Relaxed structures: TaSiC2

Shear strain was applied to TaSiC2 between [1-100] and [11-20]. The strain is the decrease of the right angle between them, in hundredths of a radian. Indices refer to the conventional cell of the ordered crystal (P63mc). Only the atoms relaxed in the strained cells.

TaSiC2 (P63mc), +1.8% shear strain between [1-100] and [11-20], relaxed in PBEsol (VASP):
{"group": "P2_1", "cell": {"a": 3.165, "b": 11.05, "c": 3.19, "beta": 119.22}, "sites": [["C", "2a", 0.0004, 0.4861, 0.9968], ["C", "2a", 0.3334, 0.7608, 0.6639], ["Si", "2a", 0.0001, 0.3111, 0.0007], ["Ta", "2a", 0.3338, 0.5659, 0.6599]]}

TaSiC2 (P63mc), +3.6% shear strain between [1-100] and [11-20], relaxed in PBEsol (VASP):
{"group": "P2_1", "cell": {"a": 3.14, "b": 11.05, "c": 3.19, "beta": 118.44}, "sites": [["C", "2a", 0.0016, 0.4861, 0.9938], ["C", "2a", "1/3", 0.7608, 0.6608], ["Si", "2a", 0.0003, 0.3111, 0.0017], ["Ta", "2a", 0.3351, 0.566, 0.6534]]}

TaSiC2 (P63mc), +5.4% shear strain between [1-100] and [11-20], relaxed in PBEsol (VASP):
{"group": "P2_1", "cell": {"a": 3.116, "b": 11.05, "c": 3.191, "beta": 117.66}, "sites": [["C", "2a", 0.0032, 0.4861, 0.9914], ["C", "2a", 0.3334, 0.7608, 0.6578], ["Si", "2a", 0.0007, 0.3112, 0.0026], ["Ta", "2a", 0.337, 0.566, 0.6476]]}
